Ba2SrSn2Sb4 (C2/m)

The starting structure is a calculated one from the Alexandria database (agm004559199).

r2SCAN: meta-GGA DFT (our DFT code), gave the structure
PBEsol: plane-wave DFT (our DFT code), relaxed for itself
PET-OMat-S: machine-learned potential, relaxed for itself
r2SCAN+rVV10: meta-GGA DFT (our DFT code), relaxed for itself

Computing times, on virtual CPUs of a shared AMD EPYC server
Method | k-points | One run
r2SCAN (our DFT code) | 7×7×5 | 86 s on 2 CPUs
r2SCAN (VASP) | 7×7×5 | not given
PBEsol (our DFT code) | 7×7×5 | 2 min on 1 CPU
r2SCAN+rVV10 (our DFT code) | 7×7×5 | 87 s on 2 CPUs
HSE06 (our DFT code) | 4×4×3 | 2.1 min on 2 CPUs
PET-OMat-S | n/a | under 1 s on 1 CPU
One run is the wall time to compute the 9-atom cell from scratch, at fixed geometry with those k-points, plus any analysis of its bands, orbitals and charges, which differs between methods.

The density of states is a broadened average over interpolated bands, and can be 20% or more from the value at the Fermi level itself.

data_Ba2SrSn2Sb4
_symmetry_space_group_name_H-M 'C2/m'
_symmetry_Int_Tables_number 12
_cell_length_a 16.803
_cell_length_b 5.326
_cell_length_c 7.621
_cell_angle_alpha 90
_cell_angle_beta 107.22
_cell_angle_gamma 90
loop_
_atom_site_label
_atom_site_fract_x
_atom_site_fract_y
_atom_site_fract_z
Sr1 0 0 0
Sn1 0.6669 0 0.0219
Sb1 0.2111 0 0.1955
Sb2 0.4882 0 0.2901
Ba1 0.1368 0 0.5892

Formation energy (eV/atom): r2SCAN gives −0.791, PBEsol gives −0.695, PET-OMat-S gives −0.651, r2SCAN+rVV10 gives −0.801
Volume per atom (Å³): r2SCAN gives 36.19, PBEsol gives 33.69, PET-OMat-S gives 36.59, r2SCAN+rVV10 gives 35.20
Bulk modulus (GPa): PBEsol gives 25, PET-OMat-S gives 23
Density of states at E_F (states/eV per atom): r2SCAN gives 0.24, PBEsol gives 0.35, r2SCAN+rVV10 gives 0.26
Highest phonon at Γ (cm⁻¹): PBEsol gives 133, PET-OMat-S gives 126

It has no band gap in r2SCAN, and the states at the Fermi level are mainly Sb p and Sn p.

At 0 K, PBEsol finds no imaginary vibration at the zone centre.